Relaxed structures: NbMoN2

Biaxial strain was applied to NbMoN2 in the (10-10) plane. Positive strain is tensile. The atoms and the rest of the lattice relaxed, so that the only stress is the imposed one.

NbMoN2 (P-3m1), -2.4% biaxial strain in the (10-10) plane, relaxed in PBE:
{"group": "C2/m", "cell": {"a": 5.125, "b": 2.828, "c": 5.623, "beta": 90.12}, "sites": [["Mo", "2c", 0, 0, 0.5], ["N", "4i", 0.1729, 0.5, 0.7453], ["Nb", "2a", 0, 0, 0]]}

NbMoN2 (P-3m1), -1.2% biaxial strain in the (10-10) plane, relaxed in PBE:
{"group": "C2/m", "cell": {"a": 5.067, "b": 2.863, "c": 5.692, "beta": 90.04}, "sites": [["Mo", "2c", 0, 0, 0.5], ["N", "4i", 0.1695, 0.5, 0.7452], ["Nb", "2a", 0, 0, 0]]}

NbMoN2 (P-3m1), +1.2% biaxial strain in the (10-10) plane, relaxed in PBE:
{"group": "C2/m", "cell": {"a": 4.976, "b": 2.932, "c": 5.83, "beta": 90.02}, "sites": [["Mo", "2c", 0, 0, 0.5], ["N", "4i", 0.1643, 0.5, 0.2551], ["Nb", "2a", 0, 0, 0]]}

NbMoN2 (P-3m1), +2.4% biaxial strain in the (10-10) plane, relaxed in PBE:
{"group": "C2/m", "cell": {"a": 4.934, "b": 2.967, "c": 5.899, "beta": 90.04}, "sites": [["Mo", "2c", 0, 0, 0.5], ["N", "4i", 0.1621, 0.5, 0.2554], ["Nb", "2a", 0, 0, 0]]}

NbMoN2 (P-3m1), +2.4% biaxial strain in the (10-10) plane, other dimensions held, relaxed in PBE:
{"group": "C2/m", "cell": {"a": 5.019, "b": 2.967, "c": 5.899, "beta": 90.0}, "sites": [["Mo", "2c", 0, 0, 0.5], ["N", "4i", 0.1642, 0.5, 0.7449], ["Nb", "2a", 0, 0, 0]]}
